Ba2CuO2I (R-3m)

This crystal was built from Ba2CuO2Cl (R-3m) by replacing Cl by I.

Method
PBEsol: plane-wave DFT (VASP), gave the structure
HSE06: hybrid DFT (VASP), at the PBEsol geometry
PET-OMAD-S: machine-learned potential, relaxed for itself

Computing times, on virtual CPUs of a shared Intel Xeon server
Method | k-points | One run
PBEsol (VASP) | 7×7×7 | 2.9 min on 1 CPU
HSE06 (VASP) | 4×4×4 | 5.5 min on 8 CPUs
PET-OMAD-S | n/a | under 1 s on 1 CPU
One run is the wall time to compute the 6-atom cell from scratch, at fixed geometry with those k-points, plus any analysis of its bands, orbitals and charges, which differs between methods.

Spin-orbit coupling is left out of the properties listed below, though the crystal holds I. The formation energy's elemental references include the I2 molecule. The thermal expansion is from quasi-harmonic theory to first order, for the perfect crystal. Against 85 measured crystals, PBEsol's mean coefficient was typically 8% off in insulators and 12% in metals, mostly too low, and one time in ten a quarter off or more. The phonons were computed in supercells, with k-meshes of their own. The learned potential's expansion is only a rough guide: typically 10% off PBEsol's, and at times a third or more.

Structure
The crystal is trigonal (R-3m). Its primitive cell in extended XYZ format, in Å:
6
Lattice="2.1456 3.7162 0 -2.1456 3.7162 0 0 -2.4775 10.0954" pbc="T T T"
O 0 2.477 3.257
O 0 2.477 6.838
I 0 0 0
Cu 0 2.477 5.048
Ba 0 0 7.495
Ba 0 4.955 2.6

Properties
Property | Method and value
Band gap (eV) | PBEsol gives 2.15, HSE06 gives 3.76
Formation energy (eV/atom) | PBEsol gives −2.051
Volume per atom (Å³) | PBEsol gives 26.83, PET-OMAD-S gives 27.06
Mean linear thermal expansion coefficient at 300 K (10⁻⁶/K) | PBEsol gives 11.6, PET-OMAD-S gives 13.5

In PBEsol the gap is direct; the valence edge is mainly Cu d and O p. mBJ in the program VASP has no result, as it failed a test of convergence.

Stability
At 0 K, PBEsol finds no imaginary vibration at the zone centre.